YHf2Al6 (P6/mmm)

This crystal was built from YSc2Al6 (P6/mmm) by replacing Sc by Hf.

How was it computed?
We optimised the atoms and lattice with plane-wave r2SCAN in our DFT code, keeping the symmetry. For comparison we relaxed it with the hybrid HSE06 (our DFT code) and PBEsol (our DFT code).

Computing times, on virtual CPUs of a shared AMD EPYC server
Method | k-points | One run
r2SCAN (our DFT code) | 5×5×9 | 34 s on 1 CPU
r2SCAN (VASP) | 5×5×9 | not given
PBEsol (our DFT code) | 5×5×9 | 14 s on 1 CPU
r2SCAN+SOC (our DFT code) | 5×5×9 | 46 s on 1 CPU
MS-B86bl (VASP) | 5×5×9 | not given
HSE06 (our DFT code) | 5×5×9 | 32 s on 4 CPUs
HISS (our DFT code) | 5×5×9 | 37 s on 4 CPUs
One run is the wall time to compute the 9-atom cell from scratch, at fixed geometry with those k-points, plus any analysis of its bands, orbitals and charges, which differs between methods.

A machine-learned potential finds that this structure, once disturbed, distorts and gains at least 26 meV per atom. HSE06 tends to make a metal's bands too wide and its moments too large, so a GGA is often nearer to measurement. The density of states is a broadened average over interpolated bands, and can be 20% or more from the value at the Fermi level itself.

Where are the atoms?
data_YHf2Al6
_symmetry_space_group_name_H-M 'P6/mmm'
_symmetry_Int_Tables_number 191
_cell_length_a 7.726
_cell_length_b 7.726
_cell_length_c 3.205
_cell_angle_alpha 90
_cell_angle_beta 90
_cell_angle_gamma 120
loop_
_atom_site_label
_atom_site_fract_x
_atom_site_fract_y
_atom_site_fract_z
Al1 0 0.3368 0.5
Hf1 0.3333 0.6667 0
Y1 0 0 0

What is known of its stability?
At 0 K, PBEsol finds no imaginary vibration at the zone centre.

What does the calculation predict?
Formation energy (eV/atom): r2SCAN gives −0.423, HSE06 gives −0.428, PBEsol gives −0.389
Volume per atom (Å³): r2SCAN gives 18.41, HSE06 gives 18.47, PBEsol gives 18.17
Bulk modulus (GPa): HSE06 gives 104, PBEsol gives 104
Density of states at E_F (states/eV per atom): r2SCAN gives 0.31, HSE06 gives 0.27, PBEsol gives 0.34
Shear modulus (GPa): HSE06 gives 76, PBEsol gives 73
Debye temperature from elasticity (K): HSE06 gives 441, PBEsol gives 430

It has no band gap in r2SCAN. It has none in HSE06 or HISS either.